Computed properties of Ti4SiPd (P-6m2)

Ti4SiPd was modelled from Co4SiGe (P-6m2; itself made from Co2Ge by substitution) by replacing Co by Ru, then replacing Ge by Pd, then replacing Ru by Ti.

Structure relaxed by PBE in the program Quantum ESPRESSO. Also run on that structure: r2SCAN (VASP). Relaxed separately: the machine-learned potential PET-OMat-S.

Computing times, on virtual CPUs of a shared server
Method | k-points | One run
PBE (Quantum ESPRESSO) | 10×10×7 | 88 s on 6 CPUs
r2SCAN (VASP) | 10×10×7 | not given
PET-OMat-S | n/a | under 1 s on 1 CPU
One run is the wall time to compute the 6-atom cell from scratch, at fixed geometry with those k-points, plus any analysis of its bands, orbitals and charges, which differs between methods.

The density of states is a broadened average over interpolated bands, and can be 20% or more from the value at the Fermi level itself.

The crystal is hexagonal (P-6m2). Its primitive cell in POSCAR format:
Ti4SiPd
1.0
4.4788 0 0
-2.2394 3.8787 0
0 0 5.4928
Si Ti Pd
1 4 1
Direct
0.3333 0.6667 0
0.3333 0.6667 0.5
0.6667 0.3333 0.7734
0.6667 0.3333 0.2266
0 0 0
0 0 0.5

At 0 K, PET-OMat-S finds no imaginary vibration in a supercell of 48 atoms.

Property | Method and value
Formation energy (eV/atom) | PBE gives −0.477, PET-OMat-S gives −0.463
Volume per atom (Å³) | PBE gives 15.90, PET-OMat-S gives 15.88
Bulk modulus (GPa) | PET-OMat-S gives 127
Density of states at E_F (states/eV per atom) | PBE gives 0.93, r2SCAN gives 0.84

It has no band gap in PBE, and the states at the Fermi level are mainly Ti d.